Relaxed structures: BaO2

In BaO2, every Ba atom was replaced by Rb or Cs. Each began in the structure of BaO2, and the atoms and the lattice relaxed within its symmetry.

BaO2 (I4/mmm), relaxed in PBE+D3 (CP2K):
{"group": "I4/mmm", "cell": {"a": 3.859, "c": 6.978}, "sites": [["Ba", "2a", 0, 0, 0], ["O", "4e", 0, 0, 0.3916]]}

RbO2 (I4/mmm), relaxed in PBEsol (VASP) (doubtful):
{"group": "I4/mmm", "cell": {"a": 4.072, "c": 6.809}, "sites": [["O", "4e", 0, 0, 0.4015], ["Rb", "2a", 0, 0, 0]]}

RbO2 (I4/mmm), relaxed in LDA (Quantum ESPRESSO):
{"group": "I4/mmm", "cell": {"a": 3.946, "c": 6.626}, "sites": [["O", "4e", 0, 0, 0.3999], ["Rb", "2a", 0, 0, 0]]}

RbO2 (I4/mmm), relaxed in r2SCAN (VASP):
{"group": "I4/mmm", "cell": {"a": 4.091, "c": 6.87}, "sites": [["O", "4e", 0, 0, 0.4022], ["Rb", "2a", 0, 0, 0]]}

RbO2 (I4/mmm), relaxed in PBE+D3 (CP2K):
{"group": "I4/mmm", "cell": {"a": 4.221, "c": 7.089}, "sites": [["O", "4e", 0, 0, 0.4039], ["Rb", "2a", 0, 0, 0]]}

CsO2 (I4/mmm), relaxed in PBEsol (VASP):
{"group": "I4/mmm", "cell": {"a": 4.323, "c": 7.143}, "sites": [["Cs", "2a", 0, 0, 0], ["O", "4e", 0, 0, 0.4063]]}

CsO2 (I4/mmm), relaxed in LDA (Quantum ESPRESSO):
{"group": "I4/mmm", "cell": {"a": 4.194, "c": 6.955}, "sites": [["Cs", "2a", 0, 0, 0], ["O", "4e", 0, 0, 0.4049]]}

CsO2 (I4/mmm), relaxed in PBE+D3 (CP2K):
{"group": "I4/mmm", "cell": {"a": 4.505, "c": 7.471}, "sites": [["Cs", "2a", 0, 0, 0], ["O", "4e", 0, 0, 0.409]]}

RbO2 (I4/mmm), held on the lattice of BaO2, relaxed in PBEsol (VASP):
{"group": "I4/mmm", "cell": {"a": 3.773, "c": 6.752}, "sites": [["O", "4e", 0, 0, 0.4008], ["Rb", "2a", 0, 0, 0]]}

RbO2 (I4/mmm), held on the lattice of BaO2, relaxed in LDA (Quantum ESPRESSO):
{"group": "I4/mmm", "cell": {"a": 3.752, "c": 6.696}, "sites": [["O", "4e", 0, 0, 0.4009], ["Rb", "2a", 0, 0, 0]]}

RbO2 (I4/mmm), held on the lattice of BaO2, relaxed in r2SCAN (VASP):
{"group": "I4/mmm", "cell": {"a": 3.809, "c": 6.858}, "sites": [["O", "4e", 0, 0, 0.402], ["Rb", "2a", 0, 0, 0]]}

RbO2 (I4/mmm), held on the lattice of BaO2, relaxed in PBE+D3 (CP2K):
{"group": "I4/mmm", "cell": {"a": 3.859, "c": 6.978}, "sites": [["O", "4e", 0, 0, 0.4025], ["Rb", "2a", 0, 0, 0]]}
